Monoclinic Y3Sc2BN6 from first principles

Y3Sc2BN6 was built from Y3Sc2AlN6 (Cm; itself made from ScN by substitution) by replacing Al by B.

r2SCAN: meta-GGA DFT (VASP), gave the structure
PBEsol: plane-wave DFT (VASP), relaxed for itself
SevenNet-0: machine-learned potential, relaxed for itself

Computing times, on virtual CPUs of a shared server
Method | k-points | One run
r2SCAN (VASP) | 8×4×8 | 2.7 min on 8 CPUs
PBEsol (VASP) | 8×4×8 | 4.2 min on 2 CPUs
SevenNet-0 | n/a | under 1 s on 1 CPU
One run is the wall time to compute the 12-atom cell from scratch, at fixed geometry with those k-points, plus any analysis of its bands, orbitals and charges, which differs between methods.

An atom moved by 0.9 Å as the cell relaxed, so its bonds may not be those that it was built with. A machine-learned potential finds that this structure, once disturbed, distorts and gains at least 113 meV per atom.

The crystal is monoclinic (Cm). Its primitive cell in fractional coordinates:
a, b, c = 3.226, 6.725, 7.611 Å; α, β, γ = 103.62°, 102.24°, 90°
N 0.8322 0.9218 0.6645
N 0.1818 0.1578 0.3636
N 0.4818 0.2278 0.9635
N 0.8158 0.3832 0.6316
N 0.1628 0.6446 0.3256
N 0.4924 0.7611 0.9848
B 0.7239 0.2664 0.4478
Sc 0.9849 0.9902 0.9697
Sc 0.3404 0.15 0.6808
Y 0.0123 0.4891 0.0245
Y 0.3131 0.6488 0.6263
Y 0.6586 0.8591 0.3172

Band gap (eV): r2SCAN gives 0.94, PBEsol gives 0.55
Formation energy (eV/atom): r2SCAN gives −1.571, PBEsol gives −1.466, SevenNet-0 gives −1.404
Volume per atom (Å³): r2SCAN gives 13.05, PBEsol gives 12.70, SevenNet-0 gives 12.98
Harmonic-mean electron mass (m_e): r2SCAN gives 0.481

In r2SCAN the gap is nearly direct; the valence edge is mainly N p; the conduction edge is mainly Y d and Sc d.

At 0 K, SevenNet-0 finds it unstable, with imaginary vibration at the zone centre (down to 466i cm⁻¹).